Li3Ag3F5Br (P3m1)

Li3Ag3F5Br was derived from Li3Ag3Cl5Br (P3m1; itself made from LiCl by substitution) by replacing Cl by F.

The geometry is from PBEsol (VASP, 520 eV cutoff) under symmetry constraints. Values from the machine-learned potential SevenNet-l3i5 follow a separate relaxation.

Computing times, on virtual CPUs of a shared server
Method | k-points | One run
PBEsol (VASP) | 12×12×2 | 3.9 min on 2 CPUs
SevenNet-l3i5 | n/a | under 1 s on 1 CPU
One run is the wall time to compute the 12-atom cell from scratch, at fixed geometry with those k-points, plus any analysis of its bands, orbitals and charges, which differs between methods.

A machine-learned potential finds that this structure, once disturbed, distorts and gains at least 78 meV per atom. The density of states is a broadened average over interpolated bands, and can be 20% or more from the value at the Fermi level itself. The formation energy's elemental references include the Br2 molecule.

data_Li3Ag3F5Br
_symmetry_space_group_name_H-M 'P3m1'
_symmetry_Int_Tables_number 156
_cell_length_a 3.085
_cell_length_b 3.085
_cell_length_c 17.817
_cell_angle_alpha 90
_cell_angle_beta 90
_cell_angle_gamma 120
loop_
_atom_site_label
_atom_site_fract_x
_atom_site_fract_y
_atom_site_fract_z
Li1 0.6667 0.3333 0.3687
Li2 0 0 0.4938
Li3 0.3333 0.6667 0.6189
F1 0.6667 0.3333 0.1179
F2 0 0 0.3115
F3 0.3333 0.6667 0.434
F4 0.6667 0.3333 0.5586
F5 0 0 0.6812
Br1 0.3333 0.6667 0.9
Ag1 0 0 0.0246
Ag2 0.3333 0.6667 0.2135
Ag3 0.6667 0.3333 0.7774

Property | PBEsol | SevenNet-l3i5
Formation energy (eV/atom) | −1.746 | −1.779
Volume per atom (Å³) | 12.23 | 13.48
Density of states within 0.4 eV of E_F (states/eV per atom) | 0.08 | n/a

It has no band gap in PBEsol.

At 0 K, SevenNet-l3i5 finds a vibration that is very soft or unstable.